Relaxed structures: Cs2ZrCl6

In Cs2ZrCl6, a fraction x of the Cl atoms was replaced by Br. Every composition used one cell of 9 atoms with 6 of these sites, and the atoms and the lattice relaxed.

Cs2ZrCl6 (P-3m1), relaxed in r2SCAN (our DFT code):
{"group": "P-3m1", "cell": {"a": 7.34, "c": 6.06}, "sites": [["Cl", "6i", 0.1609, 0.3218, 0.2311], ["Cs", "2d", "1/3", "2/3", 0.7344], ["Zr", "1a", 0, 0, 0]]}

Cs2ZrCl6 (P-3m1), relaxed in r2SCAN+rVV10 (our DFT code):
{"group": "P-3m1", "cell": {"a": 7.24, "c": 5.928}, "sites": [["Cl", "6i", 0.1628, 0.3257, 0.2357], ["Cs", "2d", "1/3", "2/3", 0.7348], ["Zr", "1a", 0, 0, 0]]}

Cs2ZrCl6 (P-3m1), relaxed in LDA (SIESTA):
{"group": "P-3m1", "cell": {"a": 7.031, "c": 5.715}, "sites": [["Cl", "6i", 0.1656, 0.3312, 0.2422], ["Cs", "2d", "1/3", "2/3", 0.7429], ["Zr", "1a", 0, 0, 0]]}

Cs2ZrBrCl5 (Cm), relaxed in PBEsol (our DFT code):
{"group": "Cm", "cell": {"a": 12.666, "b": 7.287, "c": 6.056, "beta": 90.56}, "sites": [["Br", "2a", 0.3322, 0.5, 0.2409], ["Cl", "2a", 0.1624, 0, 0.7693], ["Cl", "4b", 0.0811, 0.2406, 0.2299], ["Cl", "4b", 0.4208, 0.2582, 0.7675], ["Cs", "2a", 0.1639, 0.5, 0.7422], ["Cs", "2a", 0.3351, 0, 0.2574], ["Zr", "2a", 0.0027, 0, 0.9953]]}

Cs2ZrBr3Cl3 (P1), relaxed in PBEsol (our DFT code):
9
Lattice="6.428 0.0154 -3.6808 -6.4491 -0.0088 -3.7168 0.0126 6.1679 -0.0071" pbc="T T T"
Cl -1.031 1.417 -5.659
Br 1.05 4.698 -5.559
Br -4.284 1.482 -3.734
Cs 2.106 1.567 -3.688
Cs -2.122 4.617 -3.711
Br 4.279 4.701 -3.687
Cl -1.021 1.41 -1.783
Cl 1.004 4.779 -1.769
Zr -0.016 0.027 -0.029

Cs2ZrBr3Cl3 (P1), relaxed in r2SCAN+rVV10 (our DFT code):
9
Lattice="6.4378 0.0681 -3.6767 -6.4654 -0.0237 -3.7241 0.0453 6.1001 -0.0389" pbc="T T T"
Cl -1.042 1.471 -5.657
Br 1.075 4.677 -5.579
Br -4.281 1.459 -3.748
Cs 2.108 1.627 -3.685
Cs -2.093 4.51 -3.738
Br 4.307 4.691 -3.709
Cl -1.022 1.417 -1.805
Cl 1.036 4.695 -1.808
Zr -0.017 0.031 -0.031

Cs2ZrBr3Cl3 (P1), relaxed in LDA (SIESTA):
9
Lattice="6.248 0.0713 -3.5752 -6.2705 -0.0308 -3.6139 0.0504 5.8791 -0.0358" pbc="T T T"
Cl -1.032 1.445 -5.457
Br 1.074 4.465 -5.401
Br -4.127 1.447 -3.631
Cs 2.04 1.519 -3.569
Cs -2.01 4.391 -3.63
Br 4.166 4.475 -3.607
Cl -1.019 1.405 -1.782
Cl 1.037 4.498 -1.791
Zr -0.018 0.033 -0.031

Cs2ZrBr5Cl (Cm), relaxed in PBEsol (our DFT code):
{"group": "Cm", "cell": {"a": 12.989, "b": 7.53, "c": 6.259, "beta": 90.31}, "sites": [["Br", "2a", 0.163, 0, 0.764], ["Br", "4b", 0.0827, 0.2478, 0.24], ["Br", "4b", 0.4158, 0.253, 0.7621], ["Cl", "2a", 0.3431, 0.5, 0.2241], ["Cs", "2a", 0.1665, 0.5, 0.754], ["Cs", "2a", 0.3328, 0, 0.25], ["Zr", "2a", 0.4977, 0.5, 0.0037]]}

Cs2ZrBr6 (P-3m1), relaxed in PBEsol (our DFT code):
{"group": "P-3m1", "cell": {"a": 7.556, "c": 6.292}, "sites": [["Br", "6i", 0.1642, 0.3285, 0.2374], ["Cs", "2d", "1/3", "2/3", 0.7523], ["Zr", "1a", 0, 0, 0]]}

Cs2ZrBr6 (P-3m1), relaxed in r2SCAN+rVV10 (our DFT code):
{"group": "P-3m1", "cell": {"a": 7.577, "c": 6.245}, "sites": [["Br", "6i", 0.1649, 0.3298, 0.2396], ["Cs", "2d", "1/3", "2/3", 0.7447], ["Zr", "1a", 0, 0, 0]]}

Cs2ZrBr6 (P-3m1), relaxed in LDA (SIESTA):
{"group": "P-3m1", "cell": {"a": 7.353, "c": 6.021}, "sites": [["Br", "6i", 0.1673, 0.3347, 0.2467], ["Cs", "2d", "1/3", "2/3", 0.7532], ["Zr", "1a", 0, 0, 0]]}
